Computed properties of ZnIn2Se3S (Cm)

This crystal was built from ZnIn2Se4 (P-42m) by replacing 25% of the Se by S in an ordered pattern.

How was it computed?
We optimised the atoms and lattice with plane-wave PBEsol in VASP, keeping the symmetry. For comparison we relaxed it with the hybrid HSE06 (VASP) and the machine-learned potential PET-OMat-S.

Computing times, on virtual CPUs of a shared Intel Xeon server
Method | k-points | One run
PBEsol (VASP) | 5×5×5 | 88 s on 1 CPU
HSE06 (VASP) | 3×3×3 | 3.6 min on 16 CPUs
PET-OMat-S | n/a | under 1 s on 1 CPU
One run is the wall time to compute the 7-atom cell from scratch, at fixed geometry with those k-points, plus any analysis of its bands, orbitals and charges, which differs between methods. Semilocal runs correct the energies, forces and stresses of HSE06 (VASP) for a coarse k-mesh, and a single run's time leaves them out.

The formation energy's elemental references include the S8 molecule. The HSE06 k-mesh is coarse, which can put its gap about 0.05 eV off.

Where are the atoms?
The crystal is monoclinic (Cm). Its primitive cell in POSCAR format:
ZnIn2Se3S
1.0
5.6929 -0.0389 0.0276
-0.0389 5.6929 -0.0276
0.0271 -0.0271 5.5702
Zn S Se In
1 1 3 2
Direct
0.9944 0.0056 0.0026
0.748 0.252 0.2263
0.266 0.272 0.7874
0.2642 0.7358 0.2032
0.728 0.734 0.7874
0.9977 0.4983 0.4966
0.5017 0.0023 0.4966

Zn has 1 S at 2.34 and 3 Se at 2.46 to 2.47 Å; In has 1 S at 2.49 and 3 Se at 2.60 Å.

What does the calculation predict?
Property | PBEsol | HSE06 | PET-OMat-S
Band gap (eV) | 0.93 | 1.92 | n/a
Formation energy (eV/atom) | −0.576 | −0.734 | −0.610
Volume per atom (Å³) | 25.79 | 26.78 | 27.48
Bulk modulus (GPa) | 40 | n/a | 36
Harmonic-mean electron mass (m_e) | 0.122 | 0.163 | n/a
Harmonic-mean hole mass (m_e) | 0.28 | 0.39 | n/a
Shear modulus (GPa) | 21 | n/a | 19
Debye temperature from elasticity (K) | 224 | n/a | 219

In PBEsol the gap is direct; the valence edge is mainly Se p; the conduction edge is mainly In s, Se p and Se s.

What is known of its stability?
At 0 K, PBEsol finds no imaginary vibration at the zone centre.